Relaxed structures: NpBr4

Biaxial strain was applied to NpBr4 in the (100) plane. Positive strain is tensile. The atoms and the rest of the lattice relaxed, so that the only stress is the imposed one.

NpBr4 (I41/amd), +0.75% biaxial strain in the (100) plane, spin-polarized, relaxed in PBEsol:
{"group": "Imma", "cell": {"a": 8.655, "b": 8.737, "c": 7.973}, "sites": [["Br", "8h", 0, 0.0624, 0.8065], ["Br", "8i", 0.1865, 0.25, 0.4439], ["Np", "4e", 0, 0.25, 0.1247]]}

NpBr4 (I41/amd), +0.75% biaxial strain in the (100) plane, spin-polarized, relaxed in r2SCAN:
{"group": "Imma", "cell": {"a": 8.761, "b": 8.842, "c": 8.318}, "sites": [["Br", "8h", 0, 0.0593, 0.808], ["Br", "8i", 0.1894, 0.25, 0.4423], ["Np", "4e", 0, 0.25, 0.1249]]}

NpBr4 (I41/amd), +1.5% biaxial strain in the (100) plane, spin-polarized, relaxed in PBEsol:
{"group": "Imma", "cell": {"a": 8.64, "b": 8.802, "c": 8.033}, "sites": [["Br", "8h", 0, 0.0617, 0.8082], ["Br", "8i", 0.1861, 0.25, 0.4426], ["Np", "4e", 0, 0.25, 0.1244]]}

NpBr4 (I41/amd), +1.5% biaxial strain in the (100) plane, spin-polarized, relaxed in r2SCAN:
{"group": "Imma", "cell": {"a": 8.748, "b": 8.908, "c": 8.38}, "sites": [["Br", "8h", 0, 0.0583, 0.8094], ["Br", "8i", 0.1891, 0.25, 0.4411], ["Np", "4e", 0, 0.25, 0.1248]]}

NpBr4 (I41/amd), +2.25% biaxial strain in the (100) plane, spin-polarized, relaxed in PBEsol:
{"group": "Imma", "cell": {"a": 8.626, "b": 8.867, "c": 8.092}, "sites": [["Br", "8h", 0, 0.0609, 0.8098], ["Br", "8i", 0.1858, 0.25, 0.4412], ["Np", "4e", 0, 0.25, 0.1241]]}

NpBr4 (I41/amd), +2.25% biaxial strain in the (100) plane, spin-polarized, relaxed in r2SCAN:
{"group": "Imma", "cell": {"a": 8.736, "b": 8.974, "c": 8.441}, "sites": [["Br", "8h", 0, 0.0571, 0.8106], ["Br", "8i", 0.189, 0.25, 0.44], ["Np", "4e", 0, 0.25, 0.1247]]}

NpBr4 (I41/amd), +2.25% biaxial strain in the (100) plane, other dimensions held, spin-polarized, relaxed in PBEsol:
{"group": "Imma", "cell": {"a": 8.672, "b": 8.867, "c": 8.092}, "sites": [["Br", "8h", 0, 0.0609, 0.8098], ["Br", "8i", 0.1864, 0.25, 0.4409], ["Np", "4e", 0, 0.25, 0.1242]]}

NpBr4 (I41/amd), +2.25% biaxial strain in the (100) plane, other dimensions held, spin-polarized, relaxed in r2SCAN:
{"group": "Imma", "cell": {"a": 8.777, "b": 8.974, "c": 8.441}, "sites": [["Br", "8h", 0, 0.0571, 0.8106], ["Br", "8i", 0.1896, 0.25, 0.4399], ["Np", "4e", 0, 0.25, 0.1248]]}
